Relaxed structures: Ag3In

In Ag3In, one In atom in 8 was replaced by Ga, Ge or Cd. All runs used one cell of 32 atoms, in which the atoms and the lattice relaxed.

Ag3In (C2/m), relaxed in HSE06:
{"group": "C2/m", "cell": {"a": 5.943, "b": 5.947, "c": 8.95, "beta": 109.29}, "sites": [["Ag", "4e", 0.25, 0.25, 0], ["Ag", "4h", 0, 0.2496, 0.5], ["Ag", "4i", 0.1238, 0, 0.2471], ["In", "4i", 0.1264, 0.5, 0.252]]}

Ga substituting for In in Ag3In (C2/m), 1 in 8, relaxed in r2SCAN:
32
Lattice="-0.0001 -8.3344 -0.0043 8.3344 0.0001 0.0043 2.088 2.088 8.3653" pbc="T T T"
In 2.08 -6.254 2.109
In 6.259 -6.253 2.103
Ag 4.172 -4.162 2.065
Ag 8.334 -4.162 2.073
In 2.081 -2.075 2.103
In 6.258 -2.076 2.125
Ag 4.172 0 2.073
Ag 8.334 0 2.054
Ag 4.168 -6.253 4.185
Ag 8.335 -6.278 4.21
Ag 2.082 -4.166 4.185
Ag 6.26 -4.169 4.19
Ag 4.166 -2.074 4.19
Ag 8.337 -2.048 4.214
Ag 2.056 0.001 4.21
Ag 6.286 0.003 4.214
Ag 2.055 -6.279 6.292
Ag 6.284 -6.279 6.294
In 4.17 -4.165 6.254
In 8.336 -4.165 6.259
Ag 2.055 -2.051 6.294
Ag 6.284 -2.051 6.3
In 4.17 0.002 6.259
Ga 8.334 -0.001 6.255
Ag 8.339 -2.051 8.346
Ag 6.283 0.005 8.346
Ag 10.394 0.002 8.343
Ag 8.336 2.06 8.343
Ag 6.259 -4.163 8.359
Ag 10.418 -4.16 8.355
Ag 4.171 -2.076 8.359
Ag 4.174 2.084 8.355

Ga substituting for In in Ag3In (C2/m), 1 in 8, relaxed in PBEsol:
32
Lattice="0.0025 -8.2275 -0.0059 8.2275 -0.0025 0.0059 2.0622 2.0622 8.2991" pbc="T T T"
Ag 4.119 -4.11 2.05
Ag 8.228 -0.002 2.042
In 2.056 -6.174 2.091
In 6.18 -6.174 2.088
Ag 8.229 -4.112 2.057
In 6.178 -2.052 2.108
In 2.056 -2.05 2.088
Ag 4.118 -0.001 2.057
Ag 4.118 -6.173 4.151
Ag 8.231 -6.198 4.175
Ag 2.057 -4.112 4.151
Ag 6.181 -4.115 4.157
Ag 4.114 -2.049 4.157
Ag 8.232 -2.026 4.18
Ag 2.032 0.002 4.175
Ag 6.204 0.002 4.18
Ag 2.031 -6.199 6.24
Ag 6.207 -6.2 6.243
In 4.119 -4.111 6.203
In 8.232 -4.112 6.209
Ag 2.03 -2.023 6.243
Ag 6.206 -2.024 6.25
In 4.118 0.002 6.209
Ga 8.229 -0.001 6.206
Ag 2.061 -4.106 8.283
Ag 6.181 -4.11 8.292
Ag 4.12 -2.049 8.292
Ag 8.234 -2.028 8.282
Ag 6.202 0.004 8.282
Ag 10.264 0.001 8.28
Ag 8.231 2.034 8.28
Ag 4.121 2.058 8.289

Ga substituting for In in Ag3In (C2/m), 1 in 8, relaxed in HSE06:
32
Lattice="-0.0006 -8.3847 -0.0046 8.3847 0.0006 0.0046 2.101 2.101 8.4195" pbc="T T T"
In 2.093 -6.291 2.121
In 6.297 -6.29 2.118
Ag 4.197 -4.187 2.08
Ag 8.384 -4.187 2.085
In 2.094 -2.087 2.118
In 6.296 -2.088 2.136
Ag 4.198 0 2.085
Ag 8.384 0 2.07
Ag 4.193 -6.29 4.212
Ag 8.386 -6.313 4.236
Ag 2.094 -4.191 4.212
Ag 6.298 -4.192 4.217
Ag 4.192 -2.086 4.217
Ag 8.387 -2.062 4.24
Ag 2.072 0.002 4.236
Ag 6.322 0.003 4.24
Ag 2.069 -6.315 6.332
Ag 6.32 -6.315 6.334
In 4.195 -4.189 6.295
In 8.386 -4.189 6.301
Ag 2.069 -2.064 6.334
Ag 6.32 -2.064 6.341
In 4.195 0.002 6.301
Ga 8.384 0 6.297
Ag 6.296 -4.188 8.413
Ag 10.482 -4.185 8.409
Ag 4.197 -2.088 8.413
Ag 8.39 -2.065 8.401
Ag 6.319 0.005 8.401
Ag 10.459 0.004 8.398
Ag 4.199 2.097 8.409
Ag 8.388 2.075 8.398

Ge substituting for In in Ag3In (C2/m), 1 in 8, relaxed in r2SCAN:
32
Lattice="-0.002 -8.3187 -0.006 8.3187 0.002 0.006 2.0862 2.0862 8.427" pbc="T T T"
In 2.078 -6.239 2.115
In 6.245 -6.241 2.12
Ag 4.163 -4.154 2.087
Ag 8.318 -4.154 2.092
In 2.076 -2.071 2.12
In 6.247 -2.069 2.14
Ag 4.162 0.001 2.092
Ag 8.321 0.004 2.069
Ag 8.318 -6.254 4.225
Ag 4.16 -6.24 4.217
Ag 2.076 -4.157 4.217
Ag 6.247 -4.156 4.223
Ag 4.161 -2.069 4.223
Ag 8.32 -2.053 4.229
Ag 2.063 0.002 4.225
Ag 6.264 0.004 4.229
Ag 2.054 -6.263 6.338
Ag 6.266 -6.258 6.336
In 4.162 -4.155 6.3
In 8.321 -4.155 6.307
Ag 2.058 -2.051 6.336
Ag 6.269 -2.047 6.347
In 4.162 0.004 6.307
Ge 8.319 0.002 6.297
Ag 4.168 -6.235 8.407
Ag 6.247 -4.151 8.418
Ag 2.082 -4.149 8.407
Ag 4.166 -2.069 8.418
Ag 8.326 -2.056 8.425
Ag 6.261 0.009 8.425
Ag 10.388 0.005 8.423
Ag 8.322 2.072 8.423

Ge substituting for In in Ag3In (C2/m), 1 in 8, relaxed in PBEsol:
32
Lattice="0 -8.2311 -0.0082 8.2311 0 0.0082 2.0661 2.0661 8.3191" pbc="T T T"
Ag 8.234 0.003 2.048
In 2.058 -6.173 2.088
In 6.181 -6.175 2.094
Ag 4.12 -4.111 2.063
Ag 8.232 -4.113 2.066
In 2.056 -2.051 2.094
In 6.182 -2.05 2.109
Ag 4.118 0.001 2.066
Ag 4.118 -6.174 4.163
Ag 8.234 -6.19 4.173
Ag 2.057 -4.113 4.163
Ag 6.184 -4.113 4.168
Ag 4.118 -2.047 4.168
Ag 8.235 -2.032 4.175
Ag 2.041 0.003 4.173
Ag 6.199 0.004 4.175
In 4.122 -4.109 6.218
In 8.236 -4.11 6.225
In 4.121 0.005 6.225
Ge 8.233 0.002 6.217
Ag 2.037 -6.194 6.256
Ag 6.202 -6.191 6.255
Ag 2.04 -2.029 6.255
Ag 6.204 -2.027 6.264
Ag 2.063 -4.104 8.3
Ag 6.185 -4.106 8.311
Ag 4.125 -2.046 8.311
Ag 8.241 -2.033 8.315
Ag 6.198 0.01 8.315
Ag 10.281 0.005 8.315
Ag 4.128 2.063 8.309
Ag 8.236 2.05 8.315

Ge substituting for In in Ag3In (C2/m), 1 in 8, relaxed in HSE06:
32
Lattice="-0.0023 -8.369 -0.0059 8.369 0.0023 0.0059 2.0987 2.0987 8.4778" pbc="T T T"
In 2.09 -6.277 2.128
In 6.283 -6.279 2.133
Ag 4.188 -4.179 2.1
Ag 8.368 -4.179 2.103
In 2.088 -2.083 2.133
Ag 4.187 0.001 2.103
Ag 8.371 0.005 2.08
In 6.286 -2.081 2.152
Ag 4.185 -6.279 4.243
Ag 2.087 -4.181 4.243
Ag 6.286 -4.181 4.249
Ag 4.186 -2.08 4.249
Ag 8.368 -6.293 4.251
Ag 8.37 -2.064 4.255
Ag 2.074 0.002 4.251
Ag 6.303 0.004 4.255
In 4.187 -4.18 6.337
In 8.371 -4.181 6.346
In 4.186 0.004 6.346
Ge 8.369 0.002 6.34
Ag 2.064 -6.303 6.376
Ag 6.306 -6.298 6.374
Ag 2.069 -2.061 6.374
Ag 6.309 -2.058 6.384
Ag 4.193 -6.272 8.457
Ag 2.094 -4.174 8.457
Ag 6.284 -4.175 8.468
Ag 4.191 -2.082 8.468
Ag 8.376 -2.067 8.475
Ag 6.299 0.009 8.475
Ag 10.45 0.005 8.473
Ag 8.372 2.084 8.473

Cd substituting for In in Ag3In (C2/m), 1 in 8, relaxed in r2SCAN:
32
Lattice="-0.0002 -8.3513 -0.0062 8.3513 0.0002 0.0062 2.0941 2.0941 8.3922" pbc="T T T"
Ag 0.001 -6.267 -0.001
Ag 4.174 -6.264 0
Ag 2.087 -4.177 0
Ag 2.085 0.001 0.006
In 2.088 -6.263 2.122
In 6.267 -6.265 2.117
Ag 4.178 -4.173 2.066
Ag 8.353 -4.173 2.072
In 2.086 -2.084 2.117
In 6.27 -2.081 2.1
Ag 4.178 0.002 2.072
Ag 8.353 0.002 2.097
Ag 4.18 -6.258 4.191
Ag 8.352 -6.262 4.207
Ag 2.093 -4.172 4.191
Ag 6.268 -4.169 4.188
Ag 4.182 -2.083 4.188
Ag 8.35 -2.082 4.207
Ag 2.089 0.001 4.207
Ag 6.269 -0.002 4.207
Ag 2.088 -6.263 6.312
Ag 6.272 -6.263 6.317
In 4.179 -4.172 6.273
In 8.355 -4.172 6.275
Ag 2.088 -2.079 6.317
Ag 6.272 -2.079 6.321
In 4.179 0.004 6.275
Cd 8.355 0.004 6.282
Ag 8.358 -2.079 8.386
Ag 2.092 0.01 8.383
Ag 6.272 0.007 8.386
Ag 8.361 2.093 8.39

Cd substituting for In in Ag3In (C2/m), 1 in 8, relaxed in PBEsol:
32
Lattice="0.0001 -8.2632 -0.0018 8.2632 -0.0001 0.0018 2.0675 2.0675 8.283" pbc="T T T"
Ag 0.001 -6.2 0.002
Ag 4.13 -6.198 0.001
Ag 2.065 -4.133 0.001
Ag 2.063 0.001 0.004
Ag 4.133 -4.13 2.041
Ag 8.263 -4.131 2.045
Ag 4.132 0 2.045
In 2.065 -6.198 2.098
In 6.199 -6.2 2.09
In 2.063 -2.064 2.09
In 6.201 -2.062 2.077
Ag 8.263 0 2.061
Ag 4.134 -6.196 4.139
Ag 2.067 -4.129 4.139
Ag 6.2 -4.128 4.136
Ag 4.135 -2.064 4.136
Ag 8.261 -2.062 4.149
Ag 6.201 -0.003 4.149
Ag 8.262 -6.2 4.151
Ag 2.064 -0.002 4.151
Ag 2.064 -6.2 6.233
Ag 6.203 -6.2 6.237
In 4.132 -4.131 6.191
In 8.264 -4.131 6.193
Ag 2.063 -2.06 6.237
Ag 6.202 -2.061 6.238
In 4.132 0.001 6.193
Cd 8.264 0.001 6.196
Ag 8.265 -2.061 8.276
Ag 6.203 0.002 8.276
Ag 10.328 0.005 8.277
Ag 8.268 2.064 8.277

Cd substituting for In in Ag3In (C2/m), 1 in 8, relaxed in HSE06:
32
Lattice="0.0004 -8.4065 -0.0046 8.4065 -0.0004 0.0046 2.1061 2.1061 8.4417" pbc="T T T"
Ag 0.001 -6.308 0.002
Ag 4.202 -6.306 0.001
Ag 2.101 -4.205 0.001
Ag 2.098 0.001 0.006
In 2.102 -6.305 2.135
In 6.308 -6.308 2.131
Ag 4.206 -4.201 2.078
Ag 8.408 -4.202 2.084
In 2.098 -2.098 2.131
In 6.312 -2.095 2.108
Ag 4.205 0.001 2.084
Ag 8.408 0.001 2.111
Ag 4.207 -6.299 4.216
Ag 8.407 -6.301 4.23
Ag 2.107 -4.2 4.216
Ag 6.307 -4.197 4.211
Ag 4.21 -2.099 4.211
Ag 8.403 -2.101 4.229
Ag 2.106 0 4.23
Ag 6.306 -0.004 4.229
Ag 2.104 -6.303 6.35
In 4.205 -4.202 6.312
In 8.409 -4.202 6.313
In 4.205 0.003 6.313
Cd 8.41 0.003 6.318
Ag 6.311 -6.304 6.354
Ag 2.103 -2.096 6.354
Ag 6.309 -2.098 6.359
Ag 8.415 -6.299 8.435
Ag 8.411 -2.098 8.437
Ag 2.107 0.009 8.435
Ag 6.309 0.004 8.437
